Relaxed structures: Ti2IrPdSi4

A uniaxial stress strained Ti2IrPdSi4 along [010]. Positive strain is tensile. Indices refer to the conventional cell of the ordered crystal (Pm). The atoms and the rest of the lattice relaxed, so that the only stress is the imposed one.

Ti2IrPdSi4 (Pm), relaxed in r2SCAN (VASP):
{"group": "Pm", "cell": {"a": 4.777, "b": 3.897, "c": 6.345, "beta": 100.28}, "sites": [["Ir", "1a", 0.8155, 0, 0.1978], ["Pd", "1b", 0.2, 0.5, 0.7946], ["Si", "1a", 0.1609, 0, 0.5444], ["Si", "1a", 0.2642, 0, 0.0331], ["Si", "1b", 0.702, 0.5, 0.9781], ["Si", "1b", 0.8438, 0.5, 0.4487], ["Ti", "1a", 0.6916, 0, 0.697], ["Ti", "1b", 0.3219, 0.5, 0.3062]]}

Ti2IrPdSi4 (Pm), relaxed in PBE (VASP):
{"group": "Pm", "cell": {"a": 4.776, "b": 3.934, "c": 6.373, "beta": 100.29}, "sites": [["Ir", "1a", 0.811, 0, 0.1982], ["Pd", "1b", 0.199, 0.5, 0.796], ["Si", "1a", 0.161, 0, 0.5437], ["Si", "1a", 0.2638, 0, 0.0331], ["Si", "1b", 0.7147, 0.5, 0.9769], ["Si", "1b", 0.8409, 0.5, 0.4499], ["Ti", "1a", 0.6913, 0, 0.698], ["Ti", "1b", 0.3183, 0.5, 0.3042]]}

Ti2IrPdSi4 (Pm), -1.5% uniaxial strain along [010], relaxed in r2SCAN (VASP):
{"group": "Pm", "cell": {"a": 4.779, "b": 3.839, "c": 6.436, "beta": 100.42}, "sites": [["Ir", "1a", 0.8167, 0, 0.1975], ["Pd", "1b", 0.2001, 0.5, 0.7933], ["Si", "1a", 0.1618, 0, 0.5414], ["Si", "1a", 0.2628, 0, 0.0334], ["Si", "1b", 0.6982, 0.5, 0.978], ["Si", "1b", 0.8439, 0.5, 0.4514], ["Ti", "1a", 0.6938, 0, 0.6992], ["Ti", "1b", 0.3226, 0.5, 0.3057]]}

Ti2IrPdSi4 (Pm), -1.5% uniaxial strain along [010], relaxed in PBE (VASP):
{"group": "Pm", "cell": {"a": 4.774, "b": 3.875, "c": 6.468, "beta": 100.44}, "sites": [["Ir", "1a", 0.8118, 0, 0.1975], ["Pd", "1b", 0.199, 0.5, 0.7954], ["Si", "1a", 0.1612, 0, 0.5412], ["Si", "1a", 0.2632, 0, 0.0336], ["Si", "1b", 0.7123, 0.5, 0.9763], ["Si", "1b", 0.8411, 0.5, 0.4522], ["Ti", "1a", 0.6927, 0, 0.6997], ["Ti", "1b", 0.3187, 0.5, 0.3041]]}

Ti2IrPdSi4 (Pm), -0.75% uniaxial strain along [010], relaxed in r2SCAN (VASP):
{"group": "Pm", "cell": {"a": 4.777, "b": 3.868, "c": 6.39, "beta": 100.37}, "sites": [["Ir", "1a", 0.8158, 0, 0.1976], ["Pd", "1b", 0.1999, 0.5, 0.7941], ["Si", "1a", 0.1612, 0, 0.5429], ["Si", "1a", 0.2637, 0, 0.0333], ["Si", "1b", 0.7007, 0.5, 0.9779], ["Si", "1b", 0.8438, 0.5, 0.4501], ["Ti", "1a", 0.6927, 0, 0.6981], ["Ti", "1b", 0.3221, 0.5, 0.3059]]}

Ti2IrPdSi4 (Pm), -0.75% uniaxial strain along [010], relaxed in PBE (VASP):
{"group": "Pm", "cell": {"a": 4.776, "b": 3.905, "c": 6.419, "beta": 100.33}, "sites": [["Ir", "1a", 0.8116, 0, 0.1977], ["Pd", "1b", 0.1986, 0.5, 0.796], ["Si", "1a", 0.1608, 0, 0.5426], ["Si", "1a", 0.2641, 0, 0.0335], ["Si", "1b", 0.7132, 0.5, 0.9764], ["Si", "1b", 0.8413, 0.5, 0.4509], ["Ti", "1a", 0.6916, 0, 0.6985], ["Ti", "1b", 0.3188, 0.5, 0.3044]]}

Ti2IrPdSi4 (Pm), +0.75% uniaxial strain along [010], relaxed in r2SCAN (VASP):
{"group": "Pm", "cell": {"a": 4.775, "b": 3.926, "c": 6.301, "beta": 100.23}, "sites": [["Ir", "1a", 0.8146, 0, 0.198], ["Pd", "1b", 0.2, 0.5, 0.795], ["Si", "1a", 0.1608, 0, 0.5458], ["Si", "1a", 0.2649, 0, 0.0328], ["Si", "1b", 0.7044, 0.5, 0.9783], ["Si", "1b", 0.8433, 0.5, 0.4475], ["Ti", "1a", 0.6906, 0, 0.6963], ["Ti", "1b", 0.3213, 0.5, 0.3062]]}

Ti2IrPdSi4 (Pm), +0.75% uniaxial strain along [010], relaxed in PBE (VASP):
{"group": "Pm", "cell": {"a": 4.775, "b": 3.964, "c": 6.329, "beta": 100.24}, "sites": [["Ir", "1a", 0.8104, 0, 0.1986], ["Pd", "1b", 0.1994, 0.5, 0.796], ["Si", "1a", 0.1612, 0, 0.5448], ["Si", "1a", 0.2637, 0, 0.0326], ["Si", "1b", 0.716, 0.5, 0.9775], ["Si", "1b", 0.8405, 0.5, 0.4489], ["Ti", "1a", 0.6908, 0, 0.6976], ["Ti", "1b", 0.3179, 0.5, 0.304]]}

Ti2IrPdSi4 (Pm), +1.5% uniaxial strain along [010], relaxed in r2SCAN (VASP):
{"group": "Pm", "cell": {"a": 4.772, "b": 3.956, "c": 6.259, "beta": 100.12}, "sites": [["Ir", "1a", 0.8144, 0, 0.1983], ["Pd", "1b", 0.2002, 0.5, 0.7951], ["Si", "1a", 0.1608, 0, 0.5471], ["Si", "1a", 0.2651, 0, 0.0322], ["Si", "1b", 0.7056, 0.5, 0.979], ["Si", "1b", 0.843, 0.5, 0.4464], ["Ti", "1a", 0.6896, 0, 0.6957], ["Ti", "1b", 0.3212, 0.5, 0.3062]]}

Ti2IrPdSi4 (Pm), +1.5% uniaxial strain along [010], relaxed in PBE (VASP):
{"group": "Pm", "cell": {"a": 4.775, "b": 3.993, "c": 6.287, "beta": 100.17}, "sites": [["Ir", "1a", 0.81, 0, 0.1991], ["Pd", "1b", 0.1998, 0.5, 0.7959], ["Si", "1a", 0.1616, 0, 0.5459], ["Si", "1a", 0.2636, 0, 0.0321], ["Si", "1b", 0.7171, 0.5, 0.9781], ["Si", "1b", 0.84, 0.5, 0.4478], ["Ti", "1a", 0.6903, 0, 0.6972], ["Ti", "1b", 0.3176, 0.5, 0.3039]]}

Ti2IrPdSi4 (Pm), +1.5% uniaxial strain along [010], other dimensions held, relaxed in r2SCAN (VASP):
{"group": "Pm", "cell": {"a": 4.777, "b": 3.956, "c": 6.343, "beta": 100.27}, "sites": [["Ir", "1a", 0.8149, 0, 0.1972], ["Pd", "1b", 0.2001, 0.5, 0.7953], ["Si", "1a", 0.1597, 0, 0.5458], ["Si", "1a", 0.2647, 0, 0.0329], ["Si", "1b", 0.7054, 0.5, 0.9791], ["Si", "1b", 0.8437, 0.5, 0.4469], ["Ti", "1a", 0.691, 0, 0.6967], ["Ti", "1b", 0.3206, 0.5, 0.306]]}

Ti2IrPdSi4 (Pm), +1.5% uniaxial strain along [010], other dimensions held, relaxed in PBE (VASP):
{"group": "Pm", "cell": {"a": 4.776, "b": 3.993, "c": 6.373, "beta": 100.29}, "sites": [["Ir", "1a", 0.8104, 0, 0.1978], ["Pd", "1b", 0.1994, 0.5, 0.7963], ["Si", "1a", 0.1602, 0, 0.5445], ["Si", "1a", 0.2634, 0, 0.0326], ["Si", "1b", 0.7172, 0.5, 0.9784], ["Si", "1b", 0.8409, 0.5, 0.4483], ["Ti", "1a", 0.6914, 0, 0.6984], ["Ti", "1b", 0.3169, 0.5, 0.3035]]}
